Relaxed structures: HfNbS4

In HfNbS4, one Nb atom in 4 was replaced by V or Ta. All runs used one cell of 24 atoms, in which the atoms and the lattice relaxed.

HfNbS4 (P-3m1), relaxed in PBE+D3(BJ) (GPAW):
{"group": "P-3m1", "cell": {"a": 3.469, "c": 11.464}, "sites": [["Hf", "1b", 0, 0, 0.5], ["Nb", "1a", 0, 0, 0], ["S", "2d", "1/3", "2/3", 0.3673], ["S", "2d", "1/3", "2/3", 0.8704]]}

V substituting for Nb in HfNbS4 (P-3m1), 1 in 4, spin-polarized, relaxed in LDA (SIESTA) (doubtful):
{"group": "P-3m1", "cell": {"a": 6.824, "c": 11.144}, "sites": [["Hf", "1b", 0, 0, 0.5], ["Hf", "3f", 0, 0.5, 0.5], ["Nb", "3e", 0, 0.5, 0], ["S", "2d", "1/3", "2/3", 0.1342], ["S", "2d", "1/3", "2/3", 0.6359], ["S", "6i", 0.1622, 0.3243, 0.8704], ["S", "6i", 0.1666, 0.3333, 0.3645], ["V", "1a", 0, 0, 0]]}

Ta substituting for Nb in HfNbS4 (P-3m1), 1 in 4, relaxed in PBE+D3(BJ) (GPAW):
{"group": "P-3m1", "cell": {"a": 6.941, "c": 11.476}, "sites": [["Hf", "1b", 0, 0, 0.5], ["Hf", "3f", 0, 0.5, 0.5], ["Nb", "3e", 0, 0.5, 0], ["S", "2d", "1/3", "2/3", 0.1293], ["S", "2d", "1/3", "2/3", 0.6326], ["S", "6i", 0.1658, 0.3316, 0.8708], ["S", "6i", 0.1667, 0.3334, 0.3675], ["Ta", "1a", 0, 0, 0]]}

Ta substituting for Nb in HfNbS4 (P-3m1), 1 in 4, relaxed in LDA (SIESTA):
{"group": "P-3m1", "cell": {"a": 6.843, "c": 11.19}, "sites": [["Hf", "1b", 0, 0, 0.5], ["Hf", "3f", 0, 0.5, 0.5], ["Nb", "3e", 0, 0.5, 0], ["S", "2d", "1/3", "2/3", 0.133], ["S", "2d", "1/3", "2/3", 0.6348], ["S", "6i", 0.1652, 0.3304, 0.8675], ["S", "6i", 0.1667, 0.3334, 0.3653], ["Ta", "1a", 0, 0, 0]]}
